Trigonal ZrSiNbN3 from first principles

This crystal was derived from ZrTiNbN3 (P3m1; itself made from TiN by substitution) by replacing Ti by Si.

Structure relaxed by r2SCAN in our DFT code. Relaxed separately: the hybrid HSE06 (our DFT code) and PBEsol (our DFT code).

Computing times, on virtual CPUs of a shared AMD EPYC server
Method | k-points | One run
r2SCAN (our DFT code) | 14×14×5 | 46 s on 1 CPU
PBEsol (our DFT code) | 14×14×5 | 32 s on 1 CPU
revTPSS (VASP) | 14×14×5 | not given
HSE06 (our DFT code) | 11×11×4 | 59 s on 2 CPUs
HSE12s (our DFT code) | 11×11×4 | 84 s on 2 CPUs
RPA@r2SCAN (VASP) | n/a | not given
PBEsol+DMFT (w2dynamics) | 20×20×6 | not given
One run is the wall time to compute the 6-atom cell from scratch, at fixed geometry with those k-points, plus any analysis of its bands, orbitals and charges, which differs between methods. The RPA's time for a cell covers about twenty starts of its program, on the primitive cell and several k-meshes, which count as one run. DMFT's k-points and times are for primitive cells, which can have fewer atoms, and one run covers its bands and all the iterations of its loop.

HSE06 tends to make a metal's bands too wide and its moments too large, so a GGA is often nearer to measurement. The density of states is a broadened average over interpolated bands, and can be 20% or more from the value at the Fermi level itself.

data_ZrSiNbN3
_symmetry_space_group_name_H-M 'P3m1'
_symmetry_Int_Tables_number 156
_cell_length_a 2.897
_cell_length_b 2.897
_cell_length_c 8.329
_cell_angle_alpha 90
_cell_angle_beta 90
_cell_angle_gamma 120
loop_
_atom_site_label
_atom_site_fract_x
_atom_site_fract_y
_atom_site_fract_z
N1 0.3333 0.6667 0.8249
N2 0 0 0.4568
N3 0.6667 0.3333 0.2164
Si1 0.3333 0.6667 0.3347
Zr1 0 0 0.0057
Nb1 0.6667 0.3333 0.6616

At 0 K, r2SCAN finds no imaginary vibration at the zone centre. The RPA's numerical error is about 5 meV per atom in a crystal with a clear gap and 15 in one without, or at times three times that, so it doesn't resolve smaller differences. In RPA@r2SCAN (VASP), at the r2SCAN geometry, this crystal's formation energy from the elements is −0.910 eV/atom.

Property | r2SCAN | HSE06 | PBEsol
Formation energy (eV/atom) | −0.976 | −0.894 | −1.050
Volume per atom (Å³) | 10.09 | 9.92 | 9.94
Bulk modulus (GPa) | n/a | 290 | 279
Density of states at E_F (states/eV per atom) | 0.27 | 0.23 | 0.28
Shear modulus (GPa) | n/a | 157 | 161
Debye temperature from elasticity (K) | n/a | 726 | 734

It has no band gap in r2SCAN, and the states at the Fermi level are mainly Nb d and Zr d. It has none in HSE06 or HSE12s either. Dynamical mean-field theory (PBEsol+DMFT in w2dynamics; U = 3.1 eV and J = 0.48 eV on Nb d; a static U of 6 eV on N p) describes the paramagnet at 600 K. Such results depend on U and J, and some true Mott insulators stay metals. The paramagnet is a Fermi liquid. It has a mass enhancement of 1.1 and no large unscreened d moment.